Relaxed structures: Sn3SeTe2

In Sn3SeTe2, one Se atom in 4 was replaced by N, As or Br. All runs used one cell of 24 atoms, in which the atoms and the lattice relaxed.

N substituting for Se in Sn3SeTe2 (P-3m1), 1 in 4, relaxed in PBEsol:
24
Lattice="4.2923 -7.4366 0.0004 4.3637 7.4779 0.0282 0.0348 0.0195 10.7055" pbc="T T T"
Se 2.212 3.733 0.05
Se 4.336 0.049 0.05
N 0.574 0.337 0.15
Sn 1.815 -0.963 1.349
Sn 4.366 -5.376 1.352
Sn 6.395 -1.264 1.646
Sn 4.364 2.519 1.648
Te 4.327 -2.459 3.396
Te 2.218 1.279 3.525
Te 6.55 1.289 3.537
Te 4.391 5.029 3.537
Sn 6.398 -3.611 5.232
Sn 4.366 -0.09 5.232
Sn 8.666 0.046 5.404
Sn 6.429 3.713 5.497
Te 4.351 -4.91 7.242
Te 2.218 -1.213 7.242
Te 6.528 -1.19 7.246
Te 4.388 2.532 7.376
Sn 4.326 -2.46 9.107
Sn 6.485 1.306 9.108
Sn 4.375 4.961 9.106
Sn 1.912 1.106 9.311
Se 2.199 -3.691 10.686

As substituting for Se in Sn3SeTe2 (P-3m1), 1 in 4, relaxed in PBEsol:
{"group": "P-3m1", "cell": {"a": 8.685, "c": 10.663}, "sites": [["As", "1a", 0, 0, 0], ["Se", "3e", 0, 0.5, 0], ["Sn", "1b", 0, 0, 0.5], ["Sn", "2d", "1/3", "2/3", 0.1514], ["Sn", "3f", 0, 0.5, 0.5], ["Sn", "6i", 0.1626, 0.3251, 0.8514], ["Te", "2d", "1/3", "2/3", 0.674], ["Te", "6i", 0.1668, 0.3336, 0.326]]}

Br substituting for Se in Sn3SeTe2 (P-3m1), 1 in 4, relaxed in PBEsol:
{"group": "P-3m1", "cell": {"a": 8.817, "c": 10.667}, "sites": [["Br", "1a", 0, 0, 0], ["Se", "3e", 0, 0.5, 0], ["Sn", "1b", 0, 0, 0.5], ["Sn", "2d", "1/3", "2/3", 0.1521], ["Sn", "3f", 0, 0.5, 0.5], ["Sn", "6i", 0.1732, 0.3464, 0.8433], ["Te", "2d", "1/3", "2/3", 0.6717], ["Te", "6i", 0.1666, 0.3333, 0.3259]]}
